Relaxed structures: InGaBAs3

In InGaBAs3, one As atom in 12 (next to 3 B and 1 Ga) was replaced by Se or Sn. All runs used one cell of 24 atoms, in which the atoms and the lattice relaxed.

Se substituting for As (next to 3 B and 1 Ga) in InGaBAs3 (P3m1), 1 in 12, relaxed in PBE:
24
Lattice="4.0179 -7.3067 -0.0918 -8.0358 0 0 0 -0.1297 -9.6179" pbc="T T T"
As -0.003 -7.337 -9.591
As -5.911 -3.797 -9.586
As -2.13 -3.797 -9.586
As -0.003 -0.302 -9.407
Ga -2.074 -6.212 -8.797
Ga 2.068 -6.212 -8.797
Ga -0.003 -2.817 -8.768
Ga -4.021 -2.374 -8.617
As -2.016 -6.213 -6.293
As 2.01 -6.213 -6.293
Se -0.003 -3.025 -6.327
As -4.021 -2.076 -6.112
B -0.003 -4.943 -5.741
B -4.021 -5.783 -5.534
B -5.504 -0.77 -5.509
B -2.538 -0.77 -5.509
As -0.003 -4.967 -3.675
As -4.021 -4.943 -3.719
As -6.068 -1.229 -3.63
As -1.973 -1.229 -3.63
In -6.03 -3.671 -2.65
In -2.011 -3.671 -2.65
In -4.021 -7.281 -2.522
In -4.021 -0.034 -2.5

Sn substituting for As (next to 3 B and 1 Ga) in InGaBAs3 (P3m1), 1 in 12, relaxed in PBE:
{"group": "P3m1", "cell": {"a": 7.884, "c": 10.007}, "sites": [["As", "1b", "1/3", "2/3", 0.3795], ["As", "1c", "2/3", "1/3", 0.9811], ["As", "3d", 0.167, 0.334, 0.994], ["As", "3d", 0.3424, 0.1712, 0.3763], ["As", "3d", 0.5035, 0.0071, 0.6468], ["B", "1b", "1/3", "2/3", 0.5837], ["B", "3d", 0.3477, 0.1739, 0.5827], ["Ga", "1a", 0, 0, 0.9048], ["Ga", "3d", 0.0032, 0.5016, 0.8976], ["In", "1c", "2/3", "1/3", 0.241], ["In", "3d", 0.1669, 0.3337, 0.2579], ["Sn", "1a", 0, 0, 0.6443]]}
